Relaxed structures: SiGe

In strained SiGe, one Ge atom in 16 (next to 3 Ge and 1 Si) was replaced by P or Sb. All runs used one cell of 32 atoms, in which the atoms and the lattice normal to the strained plane relaxed.

SiGe (Imm2), under -1% of biaxial strain in the (001) plane ({10-10} on the underlying hexagonal axes), relaxed in PBE (GPAW):
{"group": "Imm2", "cell": {"a": 3.913, "b": 12.922, "c": 6.88}, "sites": [["Ge", "4d", 0, 0.095, 0.6631], ["Ge", "4d", 0, 0.3401, 0.3383], ["Si", "4d", 0, 0.1526, 0.3297], ["Si", "4d", 0, 0.4075, 0.6689]]}

P substituting for Ge (next to 3 Ge and 1 Si) in SiGe (Imm2), under -1% of biaxial strain in the (001) plane ({10-10} on the underlying hexagonal axes), 1 in 16, relaxed in PBE (GPAW):
32
Lattice="0 7.8261 0 0.0012 -3.913 -6.8989 -12.9219 -3.913 0.0024" pbc="T T T"
Ge -7.696 -1.957 -5.792
Ge -5.251 -1.957 -5.803
Ge -7.63 1.957 -5.8
P -5.217 1.957 -5.811
Si -11.733 -5.87 -5.73
Si -11.703 -1.957 -5.724
Si -1.212 -1.957 -5.726
Si -1.183 1.957 -5.723
Si -10.93 -3.925 -4.625
Ge -8.486 -3.918 -4.565
Ge -4.422 -3.927 -4.561
Si -10.93 0.012 -4.625
Ge -8.486 0.005 -4.565
Ge -4.422 0.014 -4.561
Si -1.982 0.009 -4.626
Si -1.982 3.904 -4.626
Ge -11.696 -3.912 -2.33
Ge -11.696 -0.002 -2.33
Si -7.655 0.01 -2.278
Si -5.278 0.011 -2.258
Ge -1.248 -0.004 -2.326
Si -7.655 3.903 -2.278
Si -5.278 3.902 -2.258
Ge -1.248 3.917 -2.326
Si -8.404 -1.957 -1.188
Si -8.449 1.957 -1.178
Si -4.48 1.957 -1.171
Ge -10.848 -1.957 -1.104
Si -4.52 -1.957 -1.14
Ge -10.871 1.957 -1.114
Ge -2.061 1.957 -1.11
Ge -2.082 5.87 -1.09

Sb substituting for Ge (next to 3 Ge and 1 Si) in SiGe (Imm2), under -1% of biaxial strain in the (001) plane ({10-10} on the underlying hexagonal axes), 1 in 16, relaxed in PBE (GPAW):
32
Lattice="0 7.8261 0 0.0026 -3.913 -6.9769 -12.9219 -3.913 0.0048" pbc="T T T"
Ge -7.697 -1.957 -5.858
Ge -5.246 -1.957 -5.871
Si -11.702 -5.87 -5.797
Si -11.74 -1.957 -5.798
Si -1.174 -1.957 -5.801
Ge -7.855 1.957 -5.849
Sb -5.225 1.957 -5.846
Si -1.217 1.957 -5.804
Si -10.971 -3.905 -4.666
Si -10.971 -0.008 -4.666
Si -1.925 -0.01 -4.663
Si -1.925 3.923 -4.663
Ge -8.542 -3.881 -4.597
Ge -8.542 -0.032 -4.597
Ge -4.338 -3.786 -4.525
Ge -4.338 -0.127 -4.525
Ge -11.682 -3.914 -2.353
Ge -11.682 0.001 -2.353
Ge -1.215 0.008 -2.354
Ge -1.215 3.905 -2.354
Si -7.668 0.005 -2.31
Si -5.282 0.021 -2.296
Si -7.668 3.908 -2.31
Si -5.282 3.892 -2.296
Si -4.447 -1.957 -1.321
Si -8.44 -1.957 -1.215
Si -8.436 1.957 -1.184
Si -4.472 1.957 -1.18
Ge -10.865 -1.957 -1.127
Ge -10.865 1.957 -1.115
Ge -2.047 1.957 -1.116
Ge -2.033 5.87 -1.142
